Relaxed structures: CdS

In CdS, one Cd atom in 18 was replaced by Zn or Sb. All runs used one cell of 36 atoms, in which the atoms and the lattice relaxed.

CdS (P-3m1), relaxed in PBE (GPAW):
{"group": "P-3m1", "cell": {"a": 3.874, "c": 6.459}, "sites": [["Cd", "1a", 0, 0, 0], ["Cd", "1b", 0, 0, 0.5], ["S", "2d", "1/3", "2/3", 0.7498]]}

Zn substituting for Cd in CdS (P-3m1), 1 in 18, relaxed in PBE (GPAW):
{"group": "R-3m", "cell": {"a": 11.583, "c": 19.304}, "sites": [["Cd", "3a", 0, 0, 0], ["Cd", "6c", 0, 0, 0.167], ["Cd", "6c", 0, 0, 0.3341], ["Cd", "18f", 0, 0.3348, 0], ["Cd", "18g", 0, 0.3317, 0.5], ["S", "18h", 0.1078, 0.2157, 0.4197], ["S", "18h", 0.1107, 0.5554, 0.4154], ["S", "18h", 0.1109, 0.2217, 0.0837], ["Zn", "3b", 0, 0, 0.5]]}

Sb substituting for Cd in CdS (P-3m1), 1 in 18, spin-polarized, relaxed in PBE (GPAW):
{"group": "R-3m", "cell": {"a": 11.631, "c": 19.61}, "sites": [["Cd", "3a", 0, 0, 0], ["Cd", "6c", 0, 0, 0.1661], ["Cd", "6c", 0, 0, 0.3294], ["Cd", "18f", 0, 0.3288, 0], ["Cd", "18g", 0, 0.3345, 0.5], ["S", "18h", 0.109, 0.5545, 0.4154], ["S", "18h", 0.1105, 0.221, 0.0845], ["S", "18h", 0.1108, 0.5554, 0.0831], ["Sb", "3b", 0, 0, 0.5]]}
